Relaxed structures: SnI2

In SnI2, one I atom in 18 (site 2 of 3) was replaced by S, Se or Te. All runs used one cell of 27 atoms, in which the atoms and the lattice relaxed.

SnI2 (C2/m), relaxed in rVV10:
{"group": "C2/m", "cell": {"a": 14.296, "b": 4.494, "c": 11.061, "beta": 92.67}, "sites": [["I", "4i", 0.0769, 0, 0.73], ["I", "4i", 0.1363, 0.5, 0.4377], ["I", "4i", 0.1502, 0.5, 0.0788], ["Sn", "2a", 0, 0, 0], ["Sn", "4i", 0.2349, 0.5, 0.6926]]}

S substituting for I (site 2 of 3) in SnI2 (C2/m), 1 in 18, spin-polarized, relaxed in rVV10:
27
Lattice="7.0964 -6.7184 -0.0753 -7.0964 -6.7184 0.0753 0.462 0 -10.8172" pbc="T T T"
Sn -6.555 -6.718 -10.691
I 2.628 -11.25 -10.066
I 2.57 -6.718 -10.102
I 2.628 -2.186 -10.066
I 6.357 -6.718 -7.91
I -0.711 -8.94 -7.848
I -0.711 -4.497 -7.848
Sn 4.075 -8.998 -7.561
Sn -3.03 -6.718 -7.602
Sn 4.075 -4.439 -7.561
I 2.216 -11.212 -6.095
I 2.208 -6.718 -6.147
I 2.216 -2.225 -6.095
I -1.734 -11.184 -4.682
I -1.725 -6.718 -4.655
I -1.734 -2.253 -4.682
Sn 3.44 -6.718 -3.305
Sn -3.569 -8.912 -3.194
Sn -3.569 -4.525 -3.194
I 1.203 -8.973 -2.978
I 1.203 -4.464 -2.978
I -5.894 -6.718 -2.872
I -2.152 -11.183 -0.743
S -1.845 -6.718 -0.713
I -2.152 -2.254 -0.743
Sn -0.263 -8.668 -0.107
Sn -0.263 -4.769 -0.107

Se substituting for I (site 2 of 3) in SnI2 (C2/m), 1 in 18, relaxed in rVV10:
27
Lattice="7.0888 -6.7243 -0.069 -7.0888 -6.7243 0.069 0.4519 0 -10.8433" pbc="T T T"
Sn -6.568 -6.724 -10.737
I 2.617 -11.23 -10.102
I 2.517 -6.724 -10.096
I 2.617 -2.218 -10.102
I -0.715 -8.967 -7.876
I 6.347 -6.724 -7.938
I -0.715 -4.482 -7.876
Sn 4.06 -8.994 -7.565
Sn -3.027 -6.724 -7.608
Sn 4.06 -4.455 -7.565
I 2.219 -11.225 -6.113
I 2.189 -6.724 -6.144
I 2.219 -2.224 -6.113
I -1.73 -11.2 -4.701
I -1.712 -6.724 -4.693
I -1.73 -2.248 -4.701
Sn 3.447 -6.724 -3.314
Sn -3.55 -8.903 -3.196
Sn -3.55 -4.545 -3.196
I 1.206 -8.988 -2.968
I 1.206 -4.46 -2.968
I -5.877 -6.724 -2.898
I -2.134 -11.221 -0.772
I -2.134 -2.228 -0.772
Se -2.02 -6.724 -0.703
Sn -0.228 -8.75 -0.088
Sn -0.228 -4.699 -0.088

Te substituting for I (site 2 of 3) in SnI2 (C2/m), 1 in 18, spin-polarized, relaxed in rVV10:
27
Lattice="7.1562 -6.7388 -0.0401 -7.1562 -6.7388 0.0401 0.4115 0 -10.8374" pbc="T T T"
I 2.575 -11.215 -10.166
I 2.575 -2.263 -10.166
I 2.52 -6.739 -10.071
I 6.403 -6.739 -7.909
I -0.728 -9.012 -7.843
I -0.728 -4.465 -7.843
Sn -3.013 -6.739 -7.585
Sn 4.105 -8.992 -7.544
Sn 4.105 -4.485 -7.544
I 2.246 -11.252 -6.15
I 2.202 -6.739 -6.131
I 2.246 -2.226 -6.15
I -1.793 -11.233 -4.698
I -1.768 -6.739 -4.688
I -1.793 -2.245 -4.698
Sn 3.434 -6.739 -3.303
Sn -3.653 -8.925 -3.215
Sn -3.653 -4.552 -3.215
I 1.181 -8.999 -2.968
I -5.976 -6.739 -2.978
I 1.181 -4.479 -2.968
I -2.108 -11.236 -0.786
I -2.108 -2.242 -0.786
Te -2.267 -6.739 -0.589
Sn -0.131 -8.869 -0.026
Sn -7.142 -6.739 0.038
Sn -0.131 -4.609 -0.026
